Crystal record: TiTaNbC3 (P4mm)

This crystal was modelled from VTaNbC3 (P4mm; itself made from TaC by substitution) by replacing V by Ti.

Method
r2SCAN: meta-GGA DFT (our DFT code), gave the structure
HSE06: hybrid DFT (our DFT code), relaxed for itself

Computing times, on virtual CPUs of a shared AMD EPYC server
Method | k-points | One run
r2SCAN (our DFT code) | 10×10×3 | 68 s on 1 CPU
r2SCAN+rVV10 (VASP) | 10×10×3 | not given
HSE06 (our DFT code) | 10×10×3 | 64 s on 6 CPUs
One run is the wall time to compute the 12-atom cell from scratch, at fixed geometry with those k-points, plus any analysis of its bands, orbitals and charges, which differs between methods.

The formation energy's elemental references include diamond-cubic C. The resistivity is only the part that phonons cause in a perfect, ordered crystal, by the Boltzmann equation with harmonic phonons and no thermal expansion. In tests, half of 74 compounds measured 1.1 to 2 times r2SCAN's value, or 1.2 to 2.1 times PBEsol's, in part from their defects. A quarter measured more, carbides often several times as much, and a few about a third less than was computed. Spin-orbit coupling is left out, and can matter with Ta: in tests with Ta, W, Re, Ir and Pt, leaving it out put the resistivity 4 to 36% low. The mean over directions is the inverse of the mean conductivity, and is near a polycrystal's value. HSE06 tends to make a metal's bands too wide and its moments too large, so a GGA is often nearer to measurement.

Properties
Property | Method and value
Formation energy (eV/atom) | r2SCAN gives −0.850, HSE06 gives −0.844
Volume per atom (Å³) | r2SCAN gives 10.87, HSE06 gives 10.71
Resistivity from phonons at 300 K (mean over directions), in μΩ cm | r2SCAN gives 23.7

It has no band gap in r2SCAN, and the states at the Fermi level are mainly Nb d, C p, Ti d and Ta d. It has none in HSE06 either.

Stability
At 0 K, r2SCAN finds no imaginary vibration in a supercell of 384 atoms.

Structure
data_TiTaNbC3
_symmetry_space_group_name_H-M 'P4mm'
_symmetry_Int_Tables_number 99
_cell_length_a 3.136
_cell_length_b 3.136
_cell_length_c 13.266
_cell_angle_alpha 90
_cell_angle_beta 90
_cell_angle_gamma 90
loop_
_atom_site_label
_atom_site_fract_x
_atom_site_fract_y
_atom_site_fract_z
C1 0 0 0.163
C2 0.5 0.5 0.3318
C3 0 0 0.5013
C4 0.5 0.5 0.6715
C5 0 0 0.8355
C6 0.5 0.5 0.997
Ti1 0 0 0.9956
Ti2 0.5 0.5 0.838
Nb1 0.5 0.5 0.1597
Nb2 0.5 0.5 0.5011
Ta1 0 0 0.3322
Ta2 0 0 0.6731